Relaxed structures: NbSi2

One point defect at a time was put into NbSi2: Nb-on-Si antisite; Nb vacancy; N interstitial. The perfect cell has 27 atoms. Its lattice was held, and the atoms relaxed.

A neutral Nb-on-Si antisite in NbSi2 (P3112), 27-atom cell, relaxed in r2SCAN:
27
Lattice="2.3979 4.1533 6.5787 -4.7958 0 6.5787 2.3979 -4.1533 6.5787" pbc="T T T"
Si 1.124 -0.674 4.38
Si -1.133 0.635 4.39
Nb 1.223 2.026 4.474
Nb 2.366 0.046 6.491
Si -0.016 -1.299 6.574
Nb -2.402 -0.006 6.569
Si -0.022 1.311 6.585
Si 2.403 2.863 6.601
Si 1.145 0.659 8.747
Nb -1.171 2.065 8.748
Nb 1.138 -2.112 8.772
Si -1.148 -0.648 8.764
Si -3.652 0.662 8.796
Si 1.262 3.483 8.779
Nb -1.175 -2.074 10.945
Si -1.115 0.649 10.942
Si -1.281 3.495 10.944
Si 1.22 -0.651 10.952
Si 3.671 0.698 11.013
Nb 1.191 2.076 10.974
Si 0.042 -1.324 13.109
Si -2.352 -2.772 13.17
Nb 2.412 0.019 13.176
Si -0.012 1.296 13.178
Nb -1.275 -0.736 15.35
Si 1.15 0.664 15.35
Nb -1.195 2.107 15.374

A neutral Nb-on-Si antisite in NbSi2 (P3112), 27-atom cell, relaxed in PBEsol:
27
Lattice="2.3853 4.1315 6.5688 -4.7706 0 6.5688 2.3853 -4.1315 6.5688" pbc="T T T"
Si 1.132 -0.675 4.373
Si -1.135 0.638 4.383
Nb 1.218 2.018 4.462
Si -0.015 -1.302 6.565
Nb -2.389 -0.005 6.56
Si -0.018 1.317 6.575
Si 2.388 2.839 6.593
Si -1.15 -0.652 8.749
Si 1.146 0.663 8.735
Nb -1.171 2.055 8.735
Nb 1.134 -2.099 8.758
Si -3.624 0.661 8.782
Si 1.245 3.462 8.767
Nb -1.169 -2.064 10.929
Si 1.218 -0.653 10.937
Si -1.118 0.648 10.924
Si -1.262 3.47 10.931
Si 3.645 0.694 10.993
Nb 1.187 2.065 10.957
Si -2.342 -2.75 13.149
Si 0.038 -1.322 13.093
Nb -2.414 0.046 13.055
Nb 2.399 0.02 13.157
Si -0.011 1.304 13.155
Nb -1.272 -0.735 15.327
Si 1.144 0.661 15.327
Nb -1.191 2.09 15.35

A neutral Nb vacancy in NbSi2 (P3112), 27-atom cell, relaxed in r2SCAN:
{"group": "C2", "cell": {"a": 14.004, "b": 8.307, "c": 8.141, "beta": 123.88}, "sites": [["Nb", "4c", 0.0281, 0.3067, 0.7202], ["Nb", "4c", 0.1393, 0.8061, 0.6087], ["Nb", "4c", 0.1676, 0.5551, 0.3363], ["Nb", "4c", 0.1954, 0.8037, 0.0526], ["Si", "2a", 0, 0.3993, 0], ["Si", "2a", 0, 0.7142, 0], ["Si", "4c", 0.0279, 0.978, 0.7347], ["Si", "4c", 0.0323, 0.6376, 0.7314], ["Si", "4c", 0.1349, 0.1345, 0.6031], ["Si", "4c", 0.1435, 0.4744, 0.62], ["Si", "4c", 0.1646, 0.2125, 0.3318], ["Si", "4c", 0.1655, 0.8982, 0.3267], ["Si", "4c", 0.1852, 0.1321, 0.0483], ["Si", "4c", 0.1901, 0.4766, 0.0475]]}

A neutral Nb vacancy in NbSi2 (P3112), 27-atom cell, relaxed in PBEsol:
{"group": "C2", "cell": {"a": 13.977, "b": 8.263, "c": 8.118, "beta": 124.05}, "sites": [["Nb", "4c", 0.0281, 0.3066, 0.7202], ["Nb", "4c", 0.1393, 0.8061, 0.6089], ["Nb", "4c", 0.1677, 0.5551, 0.3365], ["Nb", "4c", 0.1955, 0.8038, 0.0528], ["Si", "2a", 0, 0.397, 0], ["Si", "2a", 0, 0.7161, 0], ["Si", "4c", 0.0277, 0.9771, 0.7349], ["Si", "4c", 0.0316, 0.638, 0.7302], ["Si", "4c", 0.1351, 0.1347, 0.604], ["Si", "4c", 0.143, 0.4742, 0.6191], ["Si", "4c", 0.1648, 0.2149, 0.3324], ["Si", "4c", 0.1658, 0.8958, 0.3273], ["Si", "4c", 0.185, 0.1331, 0.0488], ["Si", "4c", 0.1906, 0.4762, 0.0486]]}

A neutral N interstitial in NbSi2 (P3112), 27-atom cell, relaxed in r2SCAN:
28
Lattice="2.3979 4.1533 6.5787 -4.7958 0 6.5787 2.3979 -4.1533 6.5787" pbc="T T T"
Si -1.183 0.609 4.327
Si 1.172 -0.704 4.412
Nb 1.251 2.054 4.385
Si 0.091 1.074 6.383
Si -0.023 -1.388 6.617
Nb -2.347 0.048 6.612
Nb 2.397 -0.025 6.649
Si 2.384 2.806 6.622
N -1.185 2.059 6.982
Nb 1.211 -2.097 8.766
Si -1.102 -0.666 8.814
Si -3.671 0.628 8.807
Si 1.13 0.645 8.8
Si 1.285 3.464 8.797
Nb -1.191 2.061 8.998
Si 1.195 -0.653 10.906
Nb -1.228 -2.098 10.962
Si 3.648 0.641 11.006
Nb 1.191 2.063 10.988
Si -1.147 0.627 11.055
Si -1.258 3.511 11.067
Si -0.079 -1.121 12.975
Si -2.384 -2.854 13.184
Nb 2.365 -0.083 13.183
Si 0.042 1.349 13.216
Si -1.119 -0.664 15.385
Si 1.119 0.629 15.386
Nb -1.199 2.052 15.372

A neutral N interstitial in NbSi2 (P3112), 27-atom cell, relaxed in PBEsol:
28
Lattice="2.3853 4.1315 6.5688 -4.7706 0 6.5688 2.3853 -4.1315 6.5688" pbc="T T T"
Si -1.177 0.616 4.324
Si 1.171 -0.704 4.404
Nb 1.245 2.045 4.378
Si 0.115 1.072 6.383
Si -0.02 -1.392 6.605
Nb 2.385 -0.024 6.638
Nb -2.329 0.066 6.603
Si 2.375 2.784 6.613
N -1.178 2.049 6.967
Nb 1.201 -2.088 8.752
Si -1.107 -0.668 8.797
Si -3.642 0.635 8.792
Si 1.134 0.649 8.789
Si 1.268 3.439 8.785
Nb -1.185 2.05 8.971
Nb -1.221 -2.089 10.943
Si 1.19 -0.662 10.894
Si -1.148 0.631 11.036
Si 3.619 0.642 10.99
Nb 1.186 2.051 10.974
Si -1.24 3.486 11.05
Si -0.105 -1.12 12.966
Si -2.373 -2.832 13.163
Nb 2.346 -0.101 13.166
Si 0.039 1.354 13.194
Nb -1.19 2.043 15.35
Si -1.123 -0.67 15.361
Si 1.123 0.63 15.361
